Relaxed structures: CdSe

In CdSe, one Cd atom in 16 was replaced by Ni, As or Nb. All runs used one cell of 32 atoms, in which the atoms and the lattice relaxed.

CdSe (Fm-3m), relaxed in SG4 (VASP):
{"group": "Fm-3m", "cell": {"a": 5.625}, "sites": [["Cd", "4a", 0, 0, 0], ["Se", "4b", 0, 0, 0.5]]}

Ni substituting for Cd in CdSe (Fm-3m), 1 in 16, relaxed in PBEsol (our DFT code):
32
Lattice="-5.5987 -5.5987 -5.6385 -5.5986 -5.5988 5.6385 -5.5987 5.5988 5.6384" pbc="T T T"
Cd -8.416 -8.402 -0.007
Se -8.563 -5.64 -0.007
Cd -5.598 -5.599 -0.009
Cd -8.402 -2.781 -0.007
Se -5.64 -2.635 -0.007
Se -11.115 -2.362 -0.007
Se -2.363 -0.082 -0.007
Se -5.599 -5.6 2.59
Cd -11.194 -8.416 2.78
Se -8.399 -8.398 2.812
Cd -14.015 -5.602 2.844
Se -11.198 -5.599 2.812
Cd -8.38 -5.596 2.844
Cd -11.2 -2.783 2.78
Se -8.398 -2.799 2.812
Cd -5.596 -2.818 2.844
Se -2.8 -2.799 2.812
Cd -8.415 -0.003 2.78
Se -5.599 0 2.812
Cd -2.782 0.003 2.78
Cd -5.602 2.817 2.844
Se -11.197 -0.001 3.03
Cd -11.196 -5.599 5.632
Ni -5.599 -5.598 5.633
Se -14.434 -5.516 5.631
Se -5.681 -3.235 5.631
Se -11.156 -2.964 5.631
Cd -8.394 -2.818 5.631
Se -8.233 0.041 5.631
Cd -5.599 -0.003 5.631
Cd -8.379 2.804 5.631
Se -8.398 -2.8 8.451

As substituting for Cd in CdSe (Fm-3m), 1 in 16, relaxed in PBEsol (our DFT code):
32
Lattice="-5.6214 -5.6223 -5.621 -5.6223 -5.6227 5.6222 -5.6221 5.6221 5.6219" pbc="T T T"
Se -5.634 -5.617 -2.886
Cd -5.634 -2.805 -2.796
Se -2.82 -2.806 -2.798
Cd -8.444 -8.428 0.012
Se -8.428 -5.622 0.014
Cd -5.635 -5.618 0.006
Cd -8.446 -2.805 0.011
Se -5.634 -2.79 0.01
Cd -2.824 -2.809 0.011
Se -8.526 0.007 0.01
Cd -5.655 0.005 0.013
Se -2.723 0.004 0.008
Se -11.257 -5.623 2.805
Cd -8.45 -5.619 2.819
Cd -11.256 -2.805 2.822
Se -8.444 -2.81 2.824
Cd -5.635 -2.804 2.818
Se -2.825 -2.804 2.82
Cd -8.446 0.004 2.821
Se -5.636 -0.001 2.84
Cd -2.827 0.004 2.825
Cd -5.635 2.817 2.822
Se -2.826 2.81 2.821
Se -5.632 -5.616 2.915
As -5.651 -5.601 5.628
Se -5.636 -2.908 5.635
Se -11.254 -2.825 5.632
Cd -8.451 -2.802 5.632
Se -8.462 0.001 5.634
Cd -5.636 0.026 5.633
Se -5.634 2.895 5.634
Cd -8.444 0.004 8.444

Nb substituting for Cd in CdSe (Fm-3m), 1 in 16, relaxed in PBEsol (our DFT code):
{"group": "Im-3m", "cell": {"a": 11.26}, "sites": [["Cd", "6b", 0, 0, 0.5], ["Cd", "24h", 0, 0.2513, 0.2513], ["Nb", "2a", 0, 0, 0], ["Se", "8c", 0.25, 0.25, 0.25], ["Se", "12d", 0, 0.25, 0.5], ["Se", "12e", 0, 0, 0.2343]]}

Nb substituting for Cd in CdSe (Fm-3m), 1 in 16, relaxed in SG4 (VASP):
{"group": "Im-3m", "cell": {"a": 11.248}, "sites": [["Cd", "6b", 0, 0, 0.5], ["Cd", "24h", 0, 0.2512, 0.2512], ["Nb", "2a", 0, 0, 0], ["Se", "8c", 0.25, 0.25, 0.25], ["Se", "12d", 0, 0.25, 0.5], ["Se", "12e", 0, 0, 0.2342]]}

Nb substituting for Cd in CdSe (Fm-3m), 1 in 16, relaxed in r2SCAN (our DFT code):
{"group": "Im-3m", "cell": {"a": 11.375}, "sites": [["Cd", "6b", 0, 0, 0.5], ["Cd", "24h", 0, 0.2512, 0.2512], ["Nb", "2a", 0, 0, 0], ["Se", "8c", 0.25, 0.25, 0.25], ["Se", "12d", 0, 0.25, 0.5], ["Se", "12e", 0, 0, 0.2344]]}
